Relaxed structures: HfNb3WC5

In HfNb3WC5, one Hf atom in 4 was replaced by Ti, V or Zr. All runs used one cell of 40 atoms, in which the atoms and the lattice relaxed.

HfNb3WC5 (R3m), relaxed in r2SCAN:
{"group": "R3m", "cell": {"a": 3.177, "c": 38.731}, "sites": [["C", "3a", 0, 0, 0.0986], ["C", "3a", 0, 0, 0.2983], ["C", "3a", 0, 0, 0.5023], ["C", "3a", 0, 0, 0.6983], ["C", "3a", 0, 0, 0.9026], ["Hf", "3a", 0, 0, 0.8002], ["Nb", "3a", 0, 0, 0.2028], ["Nb", "3a", 0, 0, 0.3982], ["Nb", "3a", 0, 0, 0.9995], ["W", "3a", 0, 0, 0.5992]]}

HfNb3WC5 (R3m), relaxed in HSE06:
{"group": "R3m", "cell": {"a": 3.163, "c": 38.504}, "sites": [["C", "3a", 0, 0, 0.0974], ["C", "3a", 0, 0, 0.3019], ["C", "3a", 0, 0, 0.4975], ["C", "3a", 0, 0, 0.7015], ["C", "3a", 0, 0, 0.9016], ["Hf", "3a", 0, 0, 0.1999], ["Nb", "3a", 0, 0, 0.0003], ["Nb", "3a", 0, 0, 0.6022], ["Nb", "3a", 0, 0, 0.7967], ["W", "3a", 0, 0, 0.4011]]}

HfNb3WC5 (R3m), relaxed in HISS:
{"group": "R3m", "cell": {"a": 3.154, "c": 38.391}, "sites": [["C", "3a", 0, 0, 0.0984], ["C", "3a", 0, 0, 0.2985], ["C", "3a", 0, 0, 0.5026], ["C", "3a", 0, 0, 0.6981], ["C", "3a", 0, 0, 0.9026], ["Hf", "3a", 0, 0, 0.8001], ["Nb", "3a", 0, 0, 0.2033], ["Nb", "3a", 0, 0, 0.3978], ["Nb", "3a", 0, 0, 0.9997], ["W", "3a", 0, 0, 0.5988]]}

Ti substituting for Hf in HfNb3WC5 (R3m), 1 in 4, relaxed in r2SCAN:
{"group": "R3m", "cell": {"a": 6.33, "c": 38.729}, "sites": [["C", "3a", 0, 0, 0.1003], ["C", "3a", 0, 0, 0.3012], ["C", "3a", 0, 0, 0.4977], ["C", "3a", 0, 0, 0.7029], ["C", "3a", 0, 0, 0.9012], ["C", "9b", 0.0023, 0.5011, 0.3013], ["C", "9b", 0.0061, 0.5031, 0.9006], ["C", "9b", 0.1674, 0.3348, 0.4305], ["C", "9b", 0.168, 0.3359, 0.0344], ["C", "9b", 0.1691, 0.3381, 0.8319], ["Hf", "9b", 0.1671, 0.3342, 0.5332], ["Nb", "3a", 0, 0, 0.6013], ["Nb", "3a", 0, 0, 0.7961], ["Nb", "3a", 0, 0, 0.9995], ["Nb", "9b", 0.0014, 0.5007, 0.0006], ["Nb", "9b", 0.0058, 0.5029, 0.7988], ["Nb", "9b", 0.1677, 0.3353, 0.9344], ["Ti", "3a", 0, 0, 0.2005], ["W", "3a", 0, 0, 0.4028], ["W", "9b", 0.1802, 0.3604, 0.7331]]}

Ti substituting for Hf in HfNb3WC5 (R3m), 1 in 4, relaxed in PBEsol:
{"group": "R3m", "cell": {"a": 6.284, "c": 38.488}, "sites": [["C", "3a", 0, 0, 0.0986], ["C", "3a", 0, 0, 0.297], ["C", "3a", 0, 0, 0.5024], ["C", "3a", 0, 0, 0.6988], ["C", "3a", 0, 0, 0.9001], ["C", "9b", 0.0022, 0.5011, 0.9027], ["C", "9b", 0.0026, 0.5013, 0.299], ["C", "9b", 0.005, 0.5025, 0.5014], ["C", "9b", 0.1676, 0.3352, 0.0321], ["C", "9b", 0.1698, 0.3397, 0.4326], ["Hf", "9b", 0.0005, 0.5003, 0.8002], ["Nb", "3a", 0, 0, 0.2027], ["Nb", "3a", 0, 0, 0.3989], ["Nb", "3a", 0, 0, 0.9999], ["Nb", "9b", 0.0017, 0.5009, 0.3989], ["Nb", "9b", 0.1672, 0.3345, 0.3327], ["Nb", "9b", 0.169, 0.3381, 0.5348], ["Ti", "3a", 0, 0, 0.7997], ["W", "3a", 0, 0, 0.5985], ["W", "9b", 0.0218, 0.5109, 0.6001]]}

Ti substituting for Hf in HfNb3WC5 (R3m), 1 in 4, relaxed in HSE06:
{"group": "R3m", "cell": {"a": 6.297, "c": 38.519}, "sites": [["C", "3a", 0, 0, 0.1004], ["C", "3a", 0, 0, 0.3014], ["C", "3a", 0, 0, 0.4973], ["C", "3a", 0, 0, 0.7029], ["C", "3a", 0, 0, 0.9015], ["C", "9b", 0.0025, 0.5012, 0.3014], ["C", "9b", 0.0073, 0.5036, 0.9008], ["C", "9b", 0.1675, 0.3351, 0.4306], ["C", "9b", 0.1677, 0.3354, 0.0342], ["C", "9b", 0.1695, 0.3391, 0.8317], ["Hf", "9b", 0.1671, 0.3342, 0.5332], ["Nb", "3a", 0, 0, 0.6014], ["Nb", "3a", 0, 0, 0.7962], ["Nb", "3a", 0, 0, 0.9996], ["Nb", "9b", 0.0009, 0.5004, 0.0005], ["Nb", "9b", 0.0055, 0.5028, 0.7983], ["Nb", "9b", 0.1676, 0.3351, 0.9347], ["Ti", "3a", 0, 0, 0.2006], ["W", "3a", 0, 0, 0.4023], ["W", "9b", 0.18, 0.3599, 0.7334]]}

Ti substituting for Hf in HfNb3WC5 (R3m), 1 in 4, relaxed in HISS:
{"group": "R3m", "cell": {"a": 6.28, "c": 38.399}, "sites": [["C", "3a", 0, 0, 0.1005], ["C", "3a", 0, 0, 0.3015], ["C", "3a", 0, 0, 0.4973], ["C", "3a", 0, 0, 0.7028], ["C", "3a", 0, 0, 0.9015], ["C", "9b", 0.0023, 0.5012, 0.3014], ["C", "9b", 0.0076, 0.5038, 0.9007], ["C", "9b", 0.1675, 0.335, 0.0342], ["C", "9b", 0.1677, 0.3354, 0.4306], ["C", "9b", 0.1697, 0.3394, 0.8317], ["Hf", "9b", 0.1671, 0.3342, 0.5333], ["Nb", "3a", 0, 0, 0.6015], ["Nb", "3a", 0, 0, 0.7961], ["Nb", "3a", 0, 0, 0.9995], ["Nb", "9b", 0.0055, 0.5028, 0.7983], ["Nb", "9b", 0.1667, 0.3334, 0.3339], ["Nb", "9b", 0.1675, 0.3349, 0.9347], ["Ti", "3a", 0, 0, 0.2006], ["W", "3a", 0, 0, 0.4026], ["W", "9b", 0.1804, 0.3607, 0.7333]]}

V substituting for Hf in HfNb3WC5 (R3m), 1 in 4, relaxed in r2SCAN:
{"group": "R3m", "cell": {"a": 6.32, "c": 38.681}, "sites": [["C", "3a", 0, 0, 0.099], ["C", "3a", 0, 0, 0.2971], ["C", "3a", 0, 0, 0.5021], ["C", "3a", 0, 0, 0.699], ["C", "3a", 0, 0, 0.8996], ["C", "9b", 0.0015, 0.5007, 0.9026], ["C", "9b", 0.0033, 0.5016, 0.299], ["C", "9b", 0.0064, 0.5032, 0.5011], ["C", "9b", 0.168, 0.336, 0.0322], ["C", "9b", 0.1712, 0.3424, 0.4331], ["Hf", "9b", 0.0012, 0.5006, 0.8003], ["Nb", "3a", 0, 0, 0], ["Nb", "3a", 0, 0, 0.2035], ["Nb", "3a", 0, 0, 0.3994], ["Nb", "9b", 0.0029, 0.5014, 0.3992], ["Nb", "9b", 0.1677, 0.3353, 0.3327], ["Nb", "9b", 0.17, 0.3401, 0.5342], ["V", "3a", 0, 0, 0.7987], ["W", "3a", 0, 0, 0.5974], ["W", "9b", 0.0272, 0.5136, 0.6003]]}

V substituting for Hf in HfNb3WC5 (R3m), 1 in 4, relaxed in PBEsol:
{"group": "R3m", "cell": {"a": 6.275, "c": 38.432}, "sites": [["C", "3a", 0, 0, 0.0988], ["C", "3a", 0, 0, 0.297], ["C", "3a", 0, 0, 0.5022], ["C", "3a", 0, 0, 0.699], ["C", "3a", 0, 0, 0.8999], ["C", "9b", 0.0026, 0.5013, 0.9024], ["C", "9b", 0.0031, 0.5016, 0.299], ["C", "9b", 0.0077, 0.5039, 0.5009], ["C", "9b", 0.1678, 0.3356, 0.0323], ["C", "9b", 0.1715, 0.3431, 0.4331], ["Hf", "9b", 0.0007, 0.5003, 0.8002], ["Nb", "3a", 0, 0, 0.2022], ["Nb", "3a", 0, 0, 0.3995], ["Nb", "3a", 0, 0, 0.9998], ["Nb", "9b", 0.0024, 0.5012, 0.3992], ["Nb", "9b", 0.1675, 0.335, 0.3327], ["Nb", "9b", 0.1695, 0.3389, 0.5344], ["V", "3a", 0, 0, 0.7996], ["W", "3a", 0, 0, 0.5985], ["W", "9b", 0.0224, 0.5112, 0.6002]]}

V substituting for Hf in HfNb3WC5 (R3m), 1 in 4, relaxed in HSE06:
{"group": "R3m", "cell": {"a": 6.285, "c": 38.474}, "sites": [["C", "3a", 0, 0, 0.0987], ["C", "3a", 0, 0, 0.2971], ["C", "3a", 0, 0, 0.5025], ["C", "3a", 0, 0, 0.6988], ["C", "3a", 0, 0, 0.8995], ["C", "9b", 0.0019, 0.5009, 0.9025], ["C", "9b", 0.0029, 0.5015, 0.2991], ["C", "9b", 0.0075, 0.5037, 0.5012], ["C", "9b", 0.1681, 0.3362, 0.0322], ["C", "9b", 0.172, 0.3439, 0.433], ["Hf", "9b", 0.0013, 0.5006, 0.8002], ["Nb", "3a", 0, 0, 0.2032], ["Nb", "3a", 0, 0, 0.3996], ["Nb", "3a", 0, 0, 0.9998], ["Nb", "9b", 0.0029, 0.5014, 0.399], ["Nb", "9b", 0.1674, 0.3348, 0.3329], ["Nb", "9b", 0.1701, 0.3402, 0.5345], ["V", "3a", 0, 0, 0.7985], ["W", "3a", 0, 0, 0.598], ["W", "9b", 0.0269, 0.5135, 0.6001]]}

V substituting for Hf in HfNb3WC5 (R3m), 1 in 4, relaxed in HISS:
{"group": "R3m", "cell": {"a": 6.267, "c": 38.353}, "sites": [["C", "3a", 0, 0, 0.1006], ["C", "3a", 0, 0, 0.3012], ["C", "3a", 0, 0, 0.4975], ["C", "3a", 0, 0, 0.7028], ["C", "3a", 0, 0, 0.9013], ["C", "9b", 0.0032, 0.5016, 0.3012], ["C", "9b", 0.0106, 0.5053, 0.9004], ["C", "9b", 0.1675, 0.335, 0.4308], ["C", "9b", 0.168, 0.3359, 0.0342], ["C", "9b", 0.1702, 0.3405, 0.8319], ["Hf", "9b", 0.1674, 0.3348, 0.5331], ["Nb", "3a", 0, 0, 0.0002], ["Nb", "3a", 0, 0, 0.6003], ["Nb", "3a", 0, 0, 0.7965], ["Nb", "9b", 0.0016, 0.5008, 0.0006], ["Nb", "9b", 0.0065, 0.5033, 0.7988], ["Nb", "9b", 0.1682, 0.3363, 0.9343], ["V", "3a", 0, 0, 0.2018], ["W", "3a", 0, 0, 0.402], ["W", "9b", 0.1804, 0.3607, 0.7333]]}

Zr substituting for Hf in HfNb3WC5 (R3m), 1 in 4, relaxed in r2SCAN:
{"group": "R3m", "cell": {"a": 6.355, "c": 38.848}, "sites": [["C", "3a", 0, 0, 0.1], ["C", "3a", 0, 0, 0.3016], ["C", "3a", 0, 0, 0.4975], ["C", "3a", 0, 0, 0.7029], ["C", "3a", 0, 0, 0.9014], ["C", "9b", 0.0016, 0.5008, 0.3018], ["C", "9b", 0.0033, 0.5016, 0.4975], ["C", "9b", 0.1671, 0.3343, 0.4301], ["C", "9b", 0.1679, 0.3358, 0.235], ["C", "9b", 0.168, 0.336, 0.0344], ["Hf", "9b", 0.167, 0.3341, 0.5332], ["Nb", "3a", 0, 0, 0.6018], ["Nb", "3a", 0, 0, 0.7958], ["Nb", "3a", 0, 0, 0.9998], ["Nb", "9b", 0.0001, 0.5001, 0.6017], ["Nb", "9b", 0.0007, 0.5004, 0.0008], ["Nb", "9b", 0.0039, 0.502, 0.7981], ["W", "3a", 0, 0, 0.4028], ["W", "9b", 0.1805, 0.3611, 0.7329], ["Zr", "3a", 0, 0, 0.2002]]}

Zr substituting for Hf in HfNb3WC5 (R3m), 1 in 4, relaxed in PBEsol:
{"group": "R3m", "cell": {"a": 6.309, "c": 38.607}, "sites": [["C", "3a", 0, 0, 0.0996], ["C", "3a", 0, 0, 0.3015], ["C", "3a", 0, 0, 0.4974], ["C", "3a", 0, 0, 0.703], ["C", "3a", 0, 0, 0.9016], ["C", "9b", 0.0011, 0.5006, 0.3017], ["C", "9b", 0.0031, 0.5015, 0.4975], ["C", "9b", 0.1674, 0.3349, 0.4302], ["C", "9b", 0.1677, 0.3354, 0.2352], ["C", "9b", 0.1679, 0.3358, 0.0344], ["Hf", "9b", 0.1669, 0.3338, 0.5332], ["Nb", "3a", 0, 0, 0.0003], ["Nb", "3a", 0, 0, 0.6017], ["Nb", "3a", 0, 0, 0.7966], ["Nb", "9b", 0, 0.5, 0.6017], ["Nb", "9b", 0.0007, 0.5003, 0.0008], ["Nb", "9b", 0.0031, 0.5016, 0.7979], ["W", "3a", 0, 0, 0.4014], ["W", "9b", 0.1777, 0.3554, 0.733], ["Zr", "3a", 0, 0, 0.2001]]}

Zr substituting for Hf in HfNb3WC5 (R3m), 1 in 4, relaxed in HSE06:
{"group": "R3m", "cell": {"a": 6.323, "c": 38.638}, "sites": [["C", "3a", 0, 0, 0.0983], ["C", "3a", 0, 0, 0.2971], ["C", "3a", 0, 0, 0.5029], ["C", "3a", 0, 0, 0.6983], ["C", "3a", 0, 0, 0.8999], ["C", "9b", 0.0012, 0.5006, 0.9032], ["C", "9b", 0.0019, 0.5009, 0.0981], ["C", "9b", 0.002, 0.501, 0.2991], ["C", "9b", 0.1675, 0.335, 0.0315], ["C", "9b", 0.168, 0.3359, 0.8361], ["Hf", "9b", 0.0007, 0.5004, 0.8], ["Nb", "3a", 0, 0, 0.0003], ["Nb", "3a", 0, 0, 0.2043], ["Nb", "3a", 0, 0, 0.398], ["Nb", "9b", 0.1668, 0.3335, 0.7314], ["Nb", "9b", 0.1668, 0.3335, 0.3327], ["Nb", "9b", 0.1688, 0.3375, 0.5356], ["W", "3a", 0, 0, 0.5976], ["W", "9b", 0.0277, 0.5138, 0.6002], ["Zr", "3a", 0, 0, 0.7998]]}

Zr substituting for Hf in HfNb3WC5 (R3m), 1 in 4, relaxed in HISS:
{"group": "R3m", "cell": {"a": 6.306, "c": 38.52}, "sites": [["C", "3a", 0, 0, 0.0983], ["C", "3a", 0, 0, 0.2972], ["C", "3a", 0, 0, 0.503], ["C", "3a", 0, 0, 0.6982], ["C", "3a", 0, 0, 0.8998], ["C", "9b", 0.0014, 0.5007, 0.9032], ["C", "9b", 0.0017, 0.5008, 0.2991], ["C", "9b", 0.0018, 0.5009, 0.0981], ["C", "9b", 0.1675, 0.3351, 0.0315], ["C", "9b", 0.168, 0.3359, 0.8361], ["Hf", "9b", 0.0008, 0.5004, 0.8], ["Nb", "3a", 0, 0, 0.0004], ["Nb", "3a", 0, 0, 0.2043], ["Nb", "3a", 0, 0, 0.398], ["Nb", "9b", 0, 0.5, 0.9992], ["Nb", "9b", 0.1668, 0.3336, 0.7314], ["Nb", "9b", 0.1686, 0.3371, 0.5357], ["W", "3a", 0, 0, 0.5974], ["W", "9b", 0.0284, 0.5142, 0.6002], ["Zr", "3a", 0, 0, 0.7998]]}
